Li5NaCl6 (C2/m)

Li5NaCl6 was derived from Li5AgCl6 (C2/m; itself made from LiCl by substitution) by replacing Ag by Na.

VASP relaxed the cell in LDA, with PBE PAW potentials (Li_sv, Na_pv, Cl), a 520 eV cutoff, Gaussian smearing of 0.02 eV. A copy was also relaxed with the machine-learned potential PET-MAD-S 1.6.

Computing times, on virtual CPUs of a shared server
Method | k-points | One run
LDA (VASP) | 8×5×8 | 4.3 min on 2 CPUs
PET-MAD-S 1.6 | n/a | under 1 s on 1 CPU
One run is the wall time to compute the 12-atom cell from scratch, at fixed geometry with those k-points, plus any analysis of its bands, orbitals and charges, which differs between methods.

Property | Method and value
Band gap (eV) | LDA gives 6.17
Formation energy (eV/atom) | LDA gives −2.008, PET-MAD-S 1.6 gives −2.076
Volume per atom (Å³) | LDA gives 16.19, PET-MAD-S 1.6 gives 17.66
Bulk modulus (GPa) | PET-MAD-S 1.6 gives 34
Harmonic-mean electron mass (m_e) | LDA gives 0.458

In LDA the gap is direct; the valence edge is mainly Cl p; the conduction edge is mainly Cl s and Li s.

At 0 K, PET-MAD-S 1.6 finds no imaginary vibration in a supercell of 48 atoms.

data_Li5NaCl6
_symmetry_space_group_name_H-M 'C2/m'
_symmetry_Int_Tables_number 12
_cell_length_a 18.612
_cell_length_b 3.567
_cell_length_c 6.208
_cell_angle_alpha 90
_cell_angle_beta 109.46
_cell_angle_gamma 90
loop_
_atom_site_label
_atom_site_fract_x
_atom_site_fract_y
_atom_site_fract_z
Li1 0.1682 0 0.3371
Li2 0.33 0 0.1655
Li3 0 0 0.5
Cl1 0.2513 0 0.7478
Cl2 0.9091 0 0.0875
Cl3 0.4137 0 0.5687
Na1 0 0.5 0

Na has 6 Cl at 2.62 to 2.64 Å; Li has 6 Cl at 2.46 to 2.56 Å.